Relaxed structures: Ba2TiSnO6

In Ba2TiSnO6, every Ba atom was replaced by Sr or Pb. Each began in the structure of Ba2TiSnO6, and the atoms and the lattice relaxed within its symmetry.

Pb2TiSnO6 (P4/mmm), held on the lattice of Ba2TiSnO6, relaxed in PBE (VASP):
{"group": "P4/mmm", "cell": {"a": 5.803, "c": 4.126}, "sites": [["O", "1b", 0, 0, 0.5], ["O", "1d", 0.5, 0.5, 0.5], ["O", "4j", 0.2434, 0.2434, 0], ["Pb", "2e", 0, 0.5, 0.5], ["Sn", "1c", 0.5, 0.5, 0], ["Ti", "1a", 0, 0, 0]]}
